Relaxed structures: BaCu2S2

One point defect at a time was put into BaCu2S2: S vacancy (site 1 of 2); S vacancy (site 2 of 2); Ba vacancy. The perfect cell has 40 atoms. Its lattice was held, and the atoms relaxed.

BaCu2S2 (Pnma), relaxed in r2SCAN+D4:
{"group": "Pnma", "cell": {"a": 9.188, "b": 4.01, "c": 10.316}, "sites": [["Ba", "4c", 0.2396, 0.75, 0.1758], ["Cu", "4c", 0.0562, 0.75, 0.8856], ["Cu", "4c", 0.083, 0.75, 0.4559], ["S", "4c", 0.0192, 0.25, 0.3332], ["S", "4c", 0.1565, 0.25, 0.9587]]}

A neutral S vacancy (site 1 of 2) in BaCu2S2 (Pnma), 40-atom cell, relaxed in r2SCAN:
39
Lattice="0 -8.0534 0 9.2402 0 0 0 4.0267 10.3529" pbc="T T T"
S 1.484 -5.066 0.415
Cu 3.902 -5.051 0.43
S 1.097 -1.082 0.377
Cu 4.254 -1.024 0.428
Cu 0.415 -7.01 1.117
Cu 0.459 -3.169 1.079
S 4.598 -3.013 1.552
S 4.413 -7.062 1.683
Ba 7.171 -0.943 1.76
Ba 7.005 -5.058 1.997
Ba 2.415 -0.98 3.213
Ba 2.434 -5.028 3.342
S 9.06 -3.076 3.416
S 9.1 1.035 3.449
Cu 5.138 -2.987 3.893
Cu 5.096 0.992 3.954
S 6.069 -1.019 4.648
Cu 8.46 -0.886 4.701
S 5.956 -4.993 4.774
Cu 8.658 -4.92 4.855
Cu 0.802 -2.725 5.474
S 3.107 -2.986 5.566
S 3.166 1.001 5.584
Cu 0.777 1.021 5.663
Cu 4.078 -4.982 6.335
Cu 4.024 -1.036 6.362
S 0.118 -0.982 6.878
Ba 6.724 0.987 6.864
Ba 6.883 -3.002 7.019
S 0.024 -5.238 7.073
Ba 2.019 -3.081 8.518
S 4.802 -0.98 8.586
Ba 2.343 0.998 8.562
S 4.813 3.088 8.576
Cu 8.532 1.925 9.437
Cu 8.305 -0.478 9.563
Cu 5.426 -2.921 9.876
Cu 6.202 0.86 9.861
S 7.77 -2.72 9.95

A neutral S vacancy (site 1 of 2) in BaCu2S2 (Pnma), 40-atom cell, relaxed in PBEsol:
39
Lattice="0 -7.94 0 9.1004 0 0 0 3.97 10.1948" pbc="T T T"
S 1.411 -4.96 0.408
Cu 3.812 -4.94 0.448
S 1.292 -1.015 0.397
Cu 3.773 -0.97 0.444
Cu 0.406 -6.928 1.133
Cu 0.43 -3.029 1.051
S 4.473 -2.95 1.55
S 4.296 -6.938 1.666
Ba 6.922 -0.921 1.713
Ba 6.861 -4.941 1.876
Ba 2.355 -4.959 3.3
Ba 2.344 -0.987 3.285
S 8.903 -2.987 3.353
S 8.9 1.009 3.4
Cu 4.994 -2.968 3.846
Cu 5.005 0.993 3.889
S 5.951 -1.021 4.596
Cu 8.353 -1.005 4.591
S 5.918 -4.927 4.684
Cu 8.381 -4.914 4.679
S 3.106 -2.987 5.532
Cu 0.76 -2.928 5.523
S 3.16 0.997 5.514
Cu 0.789 0.995 5.551
Cu 4.095 -4.939 6.32
Cu 4.062 -1.022 6.268
Ba 6.734 0.96 6.7
S 0.158 -0.966 6.773
S 0.123 -5.057 6.87
Ba 6.786 -2.97 6.924
Ba 2.063 -2.988 8.42
Ba 2.317 0.978 8.413
S 4.794 -0.958 8.496
S 4.845 2.949 8.556
Cu 8.444 2 9.237
Cu 8.296 -0.456 9.348
Cu 6.087 0.95 9.542
Cu 5.331 -2.928 9.734
S 7.69 -2.716 9.79

A neutral S vacancy (site 1 of 2) in BaCu2S2 (Pnma), 40-atom cell, relaxed in r2SCAN+D4:
39
Lattice="0 -8.0201 0 9.188 0 0 0 4.0101 10.3159" pbc="T T T"
S 1.443 -5.014 0.409
Cu 3.862 -4.988 0.441
S 1.281 -1.039 0.392
Cu 3.867 -0.983 0.44
Cu 0.417 -6.995 1.128
Cu 0.463 -3.082 1.074
S 4.522 -2.982 1.581
S 4.357 -7.013 1.69
Ba 7.011 -0.928 1.74
Ba 6.935 -4.997 1.929
Ba 2.397 -5.009 3.33
Ba 2.383 -0.995 3.3
S 9.003 -3.023 3.383
S 9.012 1.02 3.426
Cu 5.07 -2.995 3.896
Cu 5.067 0.999 3.944
S 6.022 -1.03 4.646
Cu 8.436 -0.995 4.641
S 5.98 -4.978 4.749
Cu 8.494 -4.944 4.756
Cu 0.771 -2.907 5.545
S 3.122 -3.015 5.587
Cu 0.788 1.01 5.609
S 3.181 1.003 5.57
Cu 4.062 -1.038 6.338
Cu 4.11 -4.985 6.38
S 0.149 -0.982 6.828
Ba 6.78 0.967 6.798
S 0.101 -5.123 6.953
Ba 6.846 -2.997 7.013
Ba 2.051 -3.027 8.503
Ba 2.324 0.986 8.5
S 4.807 -0.977 8.578
S 4.862 2.989 8.635
Cu 8.509 1.98 9.417
Cu 8.323 -0.447 9.526
Cu 6.17 0.951 9.684
Cu 5.37 -2.944 9.852
S 7.746 -2.73 9.914

A neutral S vacancy (site 2 of 2) in BaCu2S2 (Pnma), 40-atom cell, relaxed in r2SCAN:
39
Lattice="0 -8.0534 0 9.2402 0 0 0 4.0267 10.3529" pbc="T T T"
S 1.415 -4.964 0.524
Cu 3.842 -4.977 0.516
S 1.417 -0.912 0.489
Cu 3.832 -0.919 0.474
Cu 0.475 -6.968 1.187
Cu 0.563 -2.926 1.257
S 4.446 -6.988 1.731
S 4.427 -2.956 1.729
Ba 7.008 -0.984 1.794
Ba 7.078 -4.908 1.949
Ba 2.441 -0.955 3.399
Ba 2.429 -4.968 3.453
S 9.099 -2.866 3.478
Cu 9.038 0.98 3.56
Cu 5.262 1.035 3.912
Cu 5.11 -2.942 3.998
S 5.838 -4.995 4.773
S 6.05 -0.951 4.752
Cu 8.476 -1.042 4.807
Cu 0.732 -3.069 5.67
S 3.133 -2.942 5.665
S 3.057 1.039 5.683
Cu 0.712 1.005 5.819
Cu 4.062 -5.003 6.4
Cu 4.038 -0.932 6.41
S 0.14 -4.999 6.925
Ba 6.805 -3.033 6.973
S 0.107 -0.973 6.96
Ba 6.82 1.094 6.966
Ba 2.185 -2.956 8.559
Ba 2.201 1.076 8.631
S 4.764 -0.949 8.654
S 4.762 3.074 8.662
Cu 8.636 -0.951 9.197
Cu 8.725 3.087 9.168
Cu 5.394 -2.914 9.919
Cu 5.393 1.034 9.905
S 7.78 1.065 9.935
S 7.772 -2.953 9.963

A neutral S vacancy (site 2 of 2) in BaCu2S2 (Pnma), 40-atom cell, relaxed in PBEsol:
39
Lattice="0 -7.94 0 9.1004 0 0 0 3.97 10.1948" pbc="T T T"
S 1.383 -4.891 0.496
Cu 3.77 -4.909 0.505
S 1.389 -0.902 0.471
Cu 3.765 -0.916 0.476
Cu 0.436 -6.869 1.139
Cu 0.493 -2.883 1.217
S 4.338 -6.89 1.712
S 4.325 -2.916 1.707
Ba 6.874 -0.967 1.782
Ba 6.924 -4.847 1.906
Ba 2.359 -0.944 3.345
Ba 2.346 -4.893 3.392
S 8.925 -2.843 3.428
Cu 8.854 0.994 3.504
Cu 4.989 -2.91 3.95
Cu 5.083 1.025 3.9
S 5.795 -4.923 4.71
Cu 8.325 -1.031 4.743
S 5.952 -0.941 4.692
Cu 0.729 -2.998 5.593
S 3.103 -2.904 5.566
S 3.049 1.03 5.57
Cu 0.724 0.997 5.732
Cu 4.031 -4.925 6.3
Cu 4.039 -0.922 6.295
S 0.172 -4.926 6.809
Ba 6.731 -2.989 6.873
S 0.156 -0.965 6.853
Ba 6.755 1.075 6.862
Ba 2.188 -2.918 8.427
S 4.725 -0.935 8.524
Ba 2.202 1.062 8.489
S 4.724 3.03 8.532
Cu 8.631 3.045 9.037
Cu 8.575 -0.944 9.074
Cu 5.307 -2.891 9.765
S 7.65 -2.917 9.813
Cu 5.318 1.029 9.755
S 7.674 1.05 9.792

A neutral S vacancy (site 2 of 2) in BaCu2S2 (Pnma), 40-atom cell, relaxed in r2SCAN+D4:
39
Lattice="0 -8.0201 0 9.188 0 0 0 4.0101 10.3159" pbc="T T T"
Cu 3.816 -4.958 0.513
S 1.405 -4.945 0.517
S 1.408 -0.909 0.485
Cu 3.809 -0.919 0.476
Cu 0.466 -6.94 1.189
Cu 0.549 -2.915 1.249
S 4.412 -6.959 1.729
S 4.395 -2.945 1.727
Ba 6.965 -0.98 1.792
Ba 7.03 -4.89 1.937
Ba 2.401 -4.947 3.438
Ba 2.419 -0.95 3.386
S 9.038 -2.862 3.466
Cu 8.966 0.992 3.551
Cu 5.214 1.034 3.909
Cu 5.075 -2.935 3.986
S 6.017 -0.948 4.738
S 5.831 -4.973 4.758
Cu 8.424 -1.034 4.791
S 3.121 -2.931 5.641
Cu 0.727 -3.051 5.652
S 3.051 1.037 5.655
Cu 0.711 1.005 5.795
Cu 4.046 -4.98 6.374
Cu 4.029 -0.929 6.385
S 0.146 -4.978 6.897
S 0.12 -0.971 6.935
Ba 6.787 1.089 6.944
Ba 6.772 -3.019 6.95
Ba 2.177 -2.946 8.528
S 4.744 -0.945 8.622
Ba 2.192 1.071 8.595
S 4.741 3.061 8.63
Cu 8.68 3.075 9.135
Cu 8.602 -0.948 9.165
Cu 5.361 -2.908 9.882
S 7.728 -2.942 9.928
Cu 5.361 1.033 9.87
S 7.738 1.061 9.901

A neutral Ba vacancy in BaCu2S2 (Pnma), 40-atom cell, relaxed in r2SCAN:
39
Lattice="0 -8.0534 0 9.2402 0 0 0 4.0267 10.3529" pbc="T T T"
S 1.457 -5.041 0.523
Cu 3.844 -5.019 0.545
S 1.457 -0.999 0.523
Cu 3.844 -1.021 0.545
Cu 0.504 -7.047 1.211
Cu 0.52 -3.02 1.239
S 4.44 -3.02 1.747
S 4.488 -7.047 1.752
Ba 7.014 -4.998 1.779
Ba 7.014 -1.042 1.779
Ba 2.41 -5.03 3.437
Ba 2.41 -1.01 3.437
S 9.062 -3.02 3.5
S 9.041 1.007 3.468
Cu 5.117 -3.02 3.977
Cu 5.144 1.007 4.165
S 6.023 -5.029 4.736
S 6.023 -1.011 4.736
Cu 8.367 -5.158 4.77
Cu 8.367 -0.882 4.77
Cu 0.789 -3.02 5.688
S 3.242 -3.02 5.69
Cu 0.67 1.007 5.744
S 3.143 1.007 5.679
Cu 4.222 -5.111 6.384
Cu 4.222 -0.929 6.384
S 0.199 -5.005 6.848
S 0.199 -1.035 6.848
Ba 6.78 -3.02 6.949
Ba 2.19 -3.02 8.586
Ba 2.196 1.007 8.614
S 4.759 -1.003 8.697
S 4.759 3.016 8.697
Cu 8.555 -1.007 8.964
Cu 8.555 3.021 8.964
Cu 5.766 1.007 9.111
S 7.935 1.007 9.819
Cu 5.39 -3.02 9.882
S 7.832 -3.02 9.878

A neutral Ba vacancy in BaCu2S2 (Pnma), 40-atom cell, relaxed in PBEsol:
39
Lattice="0 -7.94 0 9.1004 0 0 0 3.97 10.1948" pbc="T T T"
S 1.392 -4.968 0.48
Cu 3.763 -4.95 0.518
S 1.392 -0.986 0.48
Cu 3.763 -1.005 0.518
Cu 0.452 -6.947 1.2
Cu 0.452 -2.977 1.212
S 4.369 -6.947 1.719
S 4.339 -2.977 1.7
Ba 6.874 -4.928 1.754
Ba 6.874 -1.027 1.754
Ba 2.348 -4.959 3.37
Ba 2.348 -0.996 3.37
S 8.881 0.992 3.427
S 8.896 -2.977 3.453
Cu 5.012 -2.977 3.917
Cu 5.023 0.992 4.033
S 5.934 -4.962 4.669
Cu 8.263 -5.03 4.677
S 5.934 -0.993 4.669
Cu 8.263 -0.925 4.677
Cu 0.793 -2.977 5.598
S 3.195 -2.977 5.581
Cu 0.688 0.992 5.634
S 3.113 0.992 5.572
Cu 4.167 -5.022 6.282
Cu 4.167 -0.933 6.282
S 0.222 -4.939 6.757
S 0.222 -1.016 6.757
Ba 6.727 -2.977 6.859
Ba 2.191 -2.977 8.438
Ba 2.191 0.992 8.458
S 4.703 -0.995 8.558
S 4.703 2.98 8.558
Cu 8.57 -1.009 8.919
Cu 8.57 2.994 8.919
Cu 5.635 0.992 9.077
Cu 5.315 -2.977 9.73
S 7.807 0.992 9.678
S 7.704 -2.977 9.753

A neutral Ba vacancy in BaCu2S2 (Pnma), 40-atom cell, relaxed in r2SCAN+D4:
39
Lattice="0 -8.0201 0 9.188 0 0 0 4.0101 10.3159" pbc="T T T"
S 1.444 -5.02 0.517
Cu 3.822 -4.997 0.54
S 1.444 -0.995 0.517
Cu 3.822 -1.018 0.54
Cu 0.496 -7.018 1.208
Cu 0.511 -3.008 1.234
S 4.456 -7.018 1.749
S 4.413 -3.008 1.739
Ba 6.971 -4.977 1.773
Ba 6.971 -1.038 1.773
Ba 2.397 -5.01 3.422
Ba 2.397 -1.005 3.422
S 9.004 -3.008 3.488
S 8.986 1.003 3.454
Cu 5.084 -3.008 3.967
Cu 5.112 1.003 4.152
Cu 8.329 -5.121 4.745
S 5.992 -5.009 4.722
S 5.992 -1.006 4.722
Cu 8.329 -0.894 4.745
Cu 0.787 -3.008 5.668
S 3.222 -3.008 5.668
Cu 0.66 1.003 5.724
S 3.122 1.003 5.656
Cu 4.201 -5.09 6.362
Cu 4.201 -0.925 6.362
S 0.201 -4.986 6.83
S 0.201 -1.03 6.83
Ba 6.746 -3.008 6.928
Ba 2.179 -3.008 8.555
Ba 2.183 1.003 8.581
S 4.735 -1.001 8.662
S 4.735 3.006 8.662
Cu 8.515 -1.005 8.941
Cu 8.515 3.01 8.941
Cu 5.733 1.003 9.07
Cu 5.36 -3.008 9.848
S 7.786 -3.008 9.848
S 7.889 1.003 9.786
